Relaxed structures: Cu2ZnSnSe4

In Cu2ZnSnSe4, every Sn atom was replaced by Zr, Hf or Pb. Each began in the structure of Cu2ZnSnSe4, and the atoms and the lattice relaxed within its symmetry.

Cu2ZnSnSe4 (I-42m), relaxed in B3PW91 (VASP):
{"group": "I-42m", "cell": {"a": 5.72, "c": 11.52}, "sites": [["Cu", "4d", 0, 0.5, 0.25], ["Se", "8i", 0.2441, 0.2441, 0.8681], ["Sn", "2b", 0, 0, 0.5], ["Zn", "2a", 0, 0, 0]]}

Cu2ZnZrSe4 (I-42m), relaxed in PBEsol (our DFT code):
{"group": "I-42m", "cell": {"a": 5.695, "c": 11.088}, "sites": [["Cu", "4d", 0, 0.5, 0.25], ["Se", "8i", 0.2421, 0.2421, 0.8668], ["Zn", "2a", 0, 0, 0], ["Zr", "2b", 0, 0, 0.5]]}

Cu2ZnHfSe4 (I-42m), relaxed in PBEsol (our DFT code):
{"group": "I-42m", "cell": {"a": 5.676, "c": 11.101}, "sites": [["Cu", "4d", 0, 0.5, 0.25], ["Hf", "2b", 0, 0, 0.5], ["Se", "8i", 0.244, 0.244, 0.8676], ["Zn", "2a", 0, 0, 0]]}

Cu2ZnHfSe4 (I-42m), relaxed in r2SCAN+SOC (our DFT code):
{"group": "I-42m", "cell": {"a": 5.717, "c": 11.219}, "sites": [["Cu", "4d", 0, 0.5, 0.25], ["Hf", "2b", 0, 0, 0.5], ["Se", "8i", 0.2448, 0.2448, 0.8691], ["Zn", "2a", 0, 0, 0]]}

Cu2ZnHfSe4 (I-42m), relaxed in B3PW91 (VASP):
{"group": "I-42m", "cell": {"a": 5.753, "c": 11.349}, "sites": [["Cu", "4d", 0, 0.5, 0.25], ["Hf", "2b", 0, 0, 0.5], ["Se", "8i", 0.2467, 0.2467, 0.871], ["Zn", "2a", 0, 0, 0]]}
